Cubic In4Sn4SbP3 from first principles

In4Sn4SbP3 was derived from InSnBi (F-43m) by replacing 25% of the Bi by Sb in an ordered pattern, then replacing Bi by P.

How was it computed?
The geometry is from r2SCAN (VASP, 450 eV cutoff) under symmetry constraints. Values from PBEsol (Quantum ESPRESSO), the machine-learned potential PET-OMAD-S and AM05 (VASP) follow a separate relaxation.

Computing times, on virtual CPUs of a shared Intel Xeon server
Method | k-points | One run
r2SCAN (VASP) | 4×4×4 | not given
r2SCAN (GPAW) | 4×4×4 | 11 min on 8 CPUs
PBEsol (Quantum ESPRESSO) | 4×4×4 | not given
AM05 (VASP) | 4×4×4 | not given
r2SCAN+rVV10 (VASP) | 4×4×4 | not given
HSE06 (VASP) | 6×6×6 | not given
PET-OMAD-S | n/a | under 1 s on 1 CPU
One run is the wall time to compute the 12-atom cell from scratch, at fixed geometry with those k-points, plus any analysis of its bands, orbitals and charges, which differs between methods. HSE06 (VASP) takes its exact exchange from every second k-point along each axis.

A machine-learned potential finds that this structure, once disturbed, distorts and gains at least 245 meV per atom. The formation energy's elemental references include orthorhombic P. The density of states is a broadened average over interpolated bands, and can be 20% or more from the value at the Fermi level itself.

What does the calculation predict?
Property | r2SCAN | PBEsol | PET-OMAD-S | AM05
Formation energy (eV/atom) | 0.373 | 0.302 | 0.329 | 0.315
Volume per atom (Å³) | 28.44 | 27.61 | 27.52 | 27.68
Density of states within 0.4 eV of E_F (states/eV per atom) | 0.37 | 0.37 | n/a | 0.38

It has no band gap in r2SCAN. It has none in HSE06 either. With 6×6×6 k-points in place of 4×4×4, r2SCAN gives a density of states within 0.4 eV of E_F of 0.42 states/eV per atom.

What is known of its stability?
At 0 K, PET-OMAD-S finds it unstable, with imaginary vibration at the zone centre (down to 122i cm⁻¹). In r2SCAN it is unstable against its elements.

Where are the atoms?
data_In4Sn4SbP3
_symmetry_space_group_name_H-M 'P-43m'
_symmetry_Int_Tables_number 215
_cell_length_a 6.989
_cell_length_b 6.989
_cell_length_c 6.989
_cell_angle_alpha 90
_cell_angle_beta 90
_cell_angle_gamma 90
loop_
_atom_site_label
_atom_site_fract_x
_atom_site_fract_y
_atom_site_fract_z
In1 0 0 0
In2 0 0.5 0.5
Sn1 0.2376 0.2376 0.7624
Sb1 0.5 0.5 0.5
P1 0 0 0.5